Relaxed structures: Si

One point defect at a time was put into pure Si: Si vacancy; Si interstitial. The perfect cell has 54 atoms. Its lattice was held, and the atoms relaxed.

A neutral Si vacancy in Si (Fd-3m), 54-atom cell, spin-polarized, relaxed in PBE (VASP):
{"group": "F-43m", "cell": {"a": 16.404}, "sites": [["Si", "4b", 0, 0, 0.5], ["Si", "16e", 0.0833, 0.0833, 0.4167], ["Si", "16e", 0.0834, 0.0834, 0.0834], ["Si", "16e", 0.1668, 0.1668, 0.1668], ["Si", "16e", 0.1707, 0.1707, 0.8293], ["Si", "24f", 0, 0, 0.1664], ["Si", "24g", 0.0831, 0.25, 0.25], ["Si", "48h", 0.0002, 0.1666, 0.6666], ["Si", "48h", 0.085, 0.085, 0.7501]]}

A neutral Si interstitial in Si (Fd-3m), 54-atom cell, spin-polarized, relaxed in PBE (VASP):
{"group": "F-43m", "cell": {"a": 16.404}, "sites": [["Si", "4a", 0, 0, 0], ["Si", "4b", 0, 0, 0.5], ["Si", "4c", 0.25, 0.25, 0.25], ["Si", "16e", 0.0832, 0.0832, 0.5832], ["Si", "16e", 0.0864, 0.0864, 0.9136], ["Si", "16e", 0.1669, 0.1669, 0.1669], ["Si", "16e", 0.1697, 0.1697, 0.8303], ["Si", "24f", 0, 0, 0.1692], ["Si", "24g", 0.0822, 0.25, 0.75], ["Si", "48h", 0.0003, 0.1665, 0.6665], ["Si", "48h", 0.084, 0.084, 0.2506]]}
